Relaxed structures: In4CN3

In In4CN3, a fraction x of the In atoms was replaced by Zr. Every composition used one cell of 16 atoms with 8 of these sites, and the atoms and the lattice relaxed.

ZrIn3CN3 (Pm-3m), relaxed in PBEsol (VASP):
{"group": "Pm-3m", "cell": {"a": 4.672}, "sites": [["C", "1b", 0.5, 0.5, 0.5], ["In", "3c", 0, 0.5, 0.5], ["N", "3d", 0, 0, 0.5], ["Zr", "1a", 0, 0, 0]]}

Zr2In2CN3 (P4/mmm), relaxed in PBEsol (VASP):
{"group": "P4/mmm", "cell": {"a": 4.587, "c": 4.787}, "sites": [["C", "1d", 0.5, 0.5, 0.5], ["In", "2e", 0, 0.5, 0.5], ["N", "1b", 0, 0, 0.5], ["N", "2f", 0, 0.5, 0], ["Zr", "1a", 0, 0, 0], ["Zr", "1c", 0.5, 0.5, 0]]}

Zr3InCN3 (P4/mmm), relaxed in PBEsol (VASP):
{"group": "P4/mmm", "cell": {"a": 4.646, "c": 4.557}, "sites": [["C", "1d", 0.5, 0.5, 0.5], ["In", "1c", 0.5, 0.5, 0], ["N", "1b", 0, 0, 0.5], ["N", "2f", 0, 0.5, 0], ["Zr", "1a", 0, 0, 0], ["Zr", "2e", 0, 0.5, 0.5]]}
